ScCo2ZnGe2 (P-3m1)

The starting structure is a calculated one from the Alexandria database (agm004742656).

How was it computed?
Our DFT code relaxed the cell in r2SCAN, with our DFT code's soft PAW datasets, plane waves to 500 eV, Gaussian smearing of 0.1 eV. That geometry also served for the hybrid HSE06 (our DFT code). A copy was also relaxed with PBEsol (our DFT code).

Computing times, on virtual CPUs of a shared AMD EPYC server
Method | k-points | One run
r2SCAN (our DFT code) | 11×11×6 | 35 s on 1 CPU
r2SCAN (GPAW) | 11×11×6 | not given
PBEsol (our DFT code) | 11×11×6 | 28 s on 1 CPU
r2SCAN-L (VASP) | 11×11×6 | not given
r2SCAN (our DFT code, second run) | 11×11×6 | 25 s on 1 CPU
HSE06 (our DFT code) | 10×10×6 | 35 s on 6 CPUs
PBEsol+DMFT (w2dynamics) | 10×10×6 | not given
One run is the wall time to compute the 6-atom cell from scratch, at fixed geometry with those k-points, plus any analysis of its bands, orbitals and charges, which differs between methods. DMFT's k-points and times are for primitive cells, which can have fewer atoms, and one run covers its bands and all the iterations of its loop.

The properties listed below are for a state with no moment on Co. HSE06 tends to make a metal's bands too wide and its moments too large, so a GGA is often nearer to measurement. The density of states is a broadened average over interpolated bands, and can be 20% or more from the value at the Fermi level itself.

Where are the atoms?
The crystal is trigonal (P-3m1). Its primitive cell in JSON:
{"lattice_angstrom": [[1.9866, -3.4409, 0.0], [1.9866, 3.4409, 0.0], [0.0, 0.0, 6.2679]], "species": ["Sc", "Co", "Co", "Zn", "Ge", "Ge"], "fractional": [[0.0, 0.0, 0.0], [0.6667, 0.3333, 0.3573], [0.3333, 0.6667, 0.6427], [0.0, 0.0, 0.5], [0.6667, 0.3333, 0.7423], [0.3333, 0.6667, 0.2577]]}

What is known of its stability?
At 0 K, PBEsol finds no imaginary vibration at the zone centre.

What does the calculation predict?
Property | Method and value
Formation energy (eV/atom) | r2SCAN gives −0.352, PBEsol gives −0.473
Volume per atom (Å³) | r2SCAN gives 14.28, PBEsol gives 14.01
Bulk modulus (GPa) | PBEsol gives 133
Density of states at E_F (states/eV per atom) | r2SCAN gives 0.56, HSE06 gives 0.38, PBEsol gives 0.60
Shear modulus (GPa) | PBEsol gives 60
Debye temperature from elasticity (K) | PBEsol gives 392

It has no band gap in r2SCAN. It has none in HSE06 either. Dynamical mean-field theory (PBEsol+DMFT in w2dynamics; U = 7.3 eV and J = 0.88 eV on Co d) describes the paramagnet at 600 K. Such results depend on U and J. The paramagnet is a Fermi liquid. It has a mass enhancement of 1.3 and no large unscreened d moment.